Relaxed structures: Ge4SSe3

In a sheet of Ge4SSe3, one Ge atom in 16 (site 1 of 3) was replaced by In or Sb. All runs used one cell of 32 atoms, in which the atoms and the in-plane lattice relaxed.

A sheet of Ge4SSe3, relaxed in PBEsol (GPAW):
32
Lattice="11.247 0.5621 0 -0.9988 11.2166 0 0 0 15.7702" pbc="T T F"
Se 4.757 1.035 6.537
Se 10.381 1.316 6.537
Se 4.258 6.643 6.537
Se 9.881 6.924 6.537
Ge 1.8 1.133 6.692
Ge 7.424 1.414 6.692
S 1.759 3.643 6.695
Ge 4.251 3.95 6.692
S 7.383 3.924 6.695
Ge 9.874 4.231 6.692
Ge 1.301 6.742 6.692
Ge 6.924 7.023 6.692
S 1.26 9.252 6.695
S 6.883 9.533 6.695
Ge 3.751 9.558 6.692
Ge 9.375 9.839 6.692
Ge 4.615 1.158 9.017
Ge 10.239 1.439 9.017
Ge 1.537 3.836 9.049
Ge 7.161 4.117 9.049
Ge 4.116 6.767 9.017
Ge 9.739 7.048 9.017
Ge 1.038 9.445 9.049
Ge 6.661 9.726 9.049
Se 1.96 0.866 9.173
Se 7.583 1.147 9.173
Se 4.537 3.829 9.173
Se 10.161 4.11 9.173
Se 1.46 6.474 9.173
Se 7.084 6.755 9.173
Se 4.038 9.437 9.173
Se 9.662 9.718 9.173

In substituting for Ge (site 1 of 3) in a sheet of Ge4SSe3, 1 in 16, spin-polarized, relaxed in PBEsol (GPAW):
32
Lattice="11.2429 0.5969 0 -0.9638 11.2174 0 0 0 15.7702" pbc="T T F"
Se 4.736 1.069 6.515
Se 10.381 1.378 6.541
S 1.819 3.607 6.512
Se 4.247 6.653 6.541
Ge 1.841 1.158 6.648
Ge 4.247 3.923 6.648
Se 9.91 6.946 6.57
Ge 7.44 1.441 6.682
S 7.398 3.937 6.671
Ge 6.962 7.049 6.694
S 1.3 9.253 6.671
Ge 3.777 9.557 6.682
S 6.911 9.555 6.695
Ge 9.4 9.852 6.694
Ge 9.882 4.22 6.752
Ge 1.363 6.754 6.752
Ge 4.617 1.172 8.996
Ge 10.23 1.444 9.021
Ge 7.186 4.135 9.031
Ge 4.16 6.793 9.021
Ge 9.772 7.066 9.041
Ge 1.074 9.436 9.031
In 1.569 3.824 9.102
Ge 6.69 9.747 9.05
Se 1.951 0.926 9.171
Se 7.566 1.164 9.163
Se 4.493 3.847 9.171
Se 7.091 6.776 9.169
Se 4.07 9.47 9.163
Se 9.689 9.761 9.169
Se 10.04 4.128 9.271
Se 1.476 6.61 9.271

Sb substituting for Ge (site 1 of 3) in a sheet of Ge4SSe3, 1 in 16, spin-polarized, relaxed in PBEsol (GPAW):
32
Lattice="11.3133 0.4711 0 -1.0981 11.2697 0 0 0 15.7702" pbc="T T F"
Se 4.804 0.978 6.532
Se 9.85 6.901 6.529
Se 10.461 1.27 6.55
S 7.411 3.855 6.64
Se 4.198 6.604 6.55
S 1.216 9.267 6.64
Ge 1.824 1.058 6.71
Ge 7.474 1.344 6.651
Ge 4.312 3.918 6.71
Ge 9.881 4.187 6.71
Ge 1.229 6.775 6.71
Ge 6.887 6.998 6.671
S 6.852 9.51 6.673
Ge 3.712 9.552 6.651
Ge 9.344 9.822 6.671
S 1.786 3.603 6.796
Ge 4.645 1.116 9.008
Ge 10.274 1.375 9.025
Ge 7.234 4.073 9.005
Ge 4.068 6.775 9.025
Ge 9.714 7.02 9.005
Ge 0.976 9.412 9.005
Ge 6.625 9.707 9.027
Se 7.628 1.082 9.136
Se 7.05 6.713 9.145
Se 3.993 9.436 9.136
Se 9.649 9.7 9.145
Se 1.975 0.858 9.191
Sb 1.584 3.779 9.242
Se 4.531 3.796 9.191
Se 10.029 4.074 9.213
Se 1.362 6.644 9.213
